Computed properties of BaIr4Ge6 (I-42m)

The starting structure is a calculated one from the Open Quantum Materials Database.

r2SCAN: meta-GGA DFT (our DFT code), gave the structure
HSE06: hybrid DFT (our DFT code), at the r2SCAN geometry
PBEsol: plane-wave DFT (our DFT code), relaxed for itself
SevenNet-0: machine-learned potential, relaxed for itself

Computing times, on virtual CPUs of a shared AMD EPYC server
Method | k-points | One run
r2SCAN (our DFT code) | 7×7×7 | 2.2 min on 1 CPU
r2SCAN (VASP) | 7×7×7 | not given
PBEsol (our DFT code) | 7×7×7 | 77 s on 1 CPU
r2SCAN-L (VASP) | 7×7×7 | not given
r2SCAN+rVV10+SOC (our DFT code) | 7×7×7 | 2.3 min on 2 CPUs
HSE06 (our DFT code) | 7×7×7 | 97 s on 16 CPUs
HSE12 (our DFT code) | 7×7×7 | 66 s on 16 CPUs
SevenNet-0 | n/a | under 1 s on 1 CPU
One run is the wall time to compute the 11-atom cell from scratch, at fixed geometry with those k-points, plus any analysis of its bands, orbitals and charges, which differs between methods.

HSE06 tends to make a metal's bands too wide and its moments too large, so a GGA is often nearer to measurement. The density of states is a broadened average over interpolated bands, and can be 20% or more from the value at the Fermi level itself.

Property | Method and value
Formation energy (eV/atom) | r2SCAN gives −0.406, PBEsol gives −0.419, SevenNet-0 gives −0.452
Volume per atom (Å³) | r2SCAN gives 18.60, PBEsol gives 18.33, SevenNet-0 gives 19.23
Density of states within 0.4 eV of E_F (states/eV per atom) | r2SCAN gives 0.22, HSE06 gives 0.17, PBEsol gives 0.25
Highest phonon at Γ (cm⁻¹) | PBEsol gives 288, SevenNet-0 gives 262

It has no band gap in r2SCAN, and the states at the Fermi level are mainly Ge p and Ir d. It has none in HSE06 or HSE12 either.

At 0 K, PBEsol finds it unstable against strain.

{"space_group": "I-42m (No. 121)", "abc_angstrom": [6.752, 6.752, 8.974], "angles": [90, 90, 90], "sites": [["Ge", "4c", 0, 0.5, 0], ["Ge", "8i", 0.1755, 0.1755, 0.3079], ["Ba", "2a", 0, 0, 0], ["Ir", "8i", 0.3261, 0.3261, 0.0911]]}